Computed properties of HgSnGaF6 (P3)

HgSnGaF6 was built from InSnGaF6 (P3) by replacing In by Hg.

Structure relaxed by rVV10 in our DFT code. Relaxed separately: r2SCAN+rVV10 (our DFT code).

Computing times, on virtual CPUs of a shared AMD EPYC server
Method | k-points | One run
rVV10 (our DFT code) | 6×6×6 | 36 s on 1 CPU
r2SCAN+rVV10 (our DFT code) | 6×6×6 | 28 s on 1 CPU
TASK (VASP) | 6×6×6 | not given
HSE06 (our DFT code) | 6×6×6 | 71 s on 4 CPUs
One run is the wall time to compute the 9-atom cell from scratch, at fixed geometry with those k-points, plus any analysis of its bands, orbitals and charges, which differs between methods.

A machine-learned potential finds that this structure, once disturbed, distorts and gains at least 70 meV per atom. The density of states is a broadened average over interpolated bands, and can be 20% or more from the value at the Fermi level itself. The geometry comes from the rVV10 functional, which tends to make lattice constants too large, by up to about 3%.

data_HgSnGaF6
_symmetry_space_group_name_H-M 'P3'
_symmetry_Int_Tables_number 143
_cell_length_a 5.74
_cell_length_b 5.74
_cell_length_c 4.657
_cell_angle_alpha 90
_cell_angle_beta 90
_cell_angle_gamma 120
loop_
_atom_site_label
_atom_site_fract_x
_atom_site_fract_y
_atom_site_fract_z
F1 0.0013 0.4581 0.2212
F2 0.2337 0.3491 0.6652
Ga1 0.3333 0.6667 0.4401
Hg1 0 0 0.0903
Sn1 0.6667 0.3333 0.5857

Property | Method and value
Formation energy (eV/atom) | rVV10 gives −2.161, r2SCAN+rVV10 gives −2.262
Volume per atom (Å³) | rVV10 gives 14.76, r2SCAN+rVV10 gives 13.96
Bulk modulus (GPa) | rVV10 gives 29
Density of states at E_F (states/eV per atom) | rVV10 gives 0.35, r2SCAN+rVV10 gives 0.31
Shear modulus (GPa) | rVV10 gives 12

It has no band gap in rVV10, and the states at the Fermi level are mainly Hg s and F p. It has none in HSE06 either. Local-orbital LDA in the program SIESTA has no result, as its relaxation didn't settle in 14 steps.

At 0 K, rVV10 finds no imaginary vibration at the zone centre, though r2SCAN+rVV10 finds it unstable, with imaginary vibration at the zone centre (down to 43i cm⁻¹).